Tetragonal SnBi2S2Te2 from first principles

SnBi2S2Te2 was built from SnSb2S2Te2 (I-4m2; itself made from GeSb2Te4 by substitution) by replacing Sb by Bi.

Method
PBE: plane-wave DFT (VASP), gave the structure
PET-MAD-S 1.6: machine-learned potential, relaxed for itself

Computing times, on virtual CPUs of a shared server
Method | k-points | One run
PBE (VASP) | 8×8×8 | 4.1 min on 2 CPUs
SCAN (VASP) | 8×8×8 | 5.1 min on 2 CPUs
PET-MAD-S 1.6 | n/a | 1.3 s on 1 CPU
One run is the wall time to compute the 7-atom cell from scratch, at fixed geometry with those k-points, plus any analysis of its bands, orbitals and charges, which differs between methods.

A machine-learned potential finds that this structure, once disturbed, distorts and gains at least 74 meV per atom. The formation energy's elemental references include the S8 molecule.

Structure
{"space_group": "I-4m2 (No. 119)", "abc_angstrom": [6.136, 6.136, 11.344], "angles": [90, 90, 90], "sites": [["S", "4e", 0, 0, 0.2505], ["Sn", "2a", 0, 0, 0], ["Bi", "2b", 0, 0, 0.5], ["Bi", "2d", 0.5, 0, 0.25], ["Te", "4f", 0, 0.5, 0.0289]]}

Sn has 2 S at 2.84 and 4 Te at 3.09 Å.

Stability
At 0 K, PET-MAD-S 1.6 finds it unstable, with imaginary vibration at the zone centre (down to 175i cm⁻¹).

Properties
Formation energy (eV/atom): PBE gives −0.129, PET-MAD-S 1.6 gives −0.177
Volume per atom (Å³): PBE gives 30.51, PET-MAD-S 1.6 gives 29.79

It has no band gap in PBE.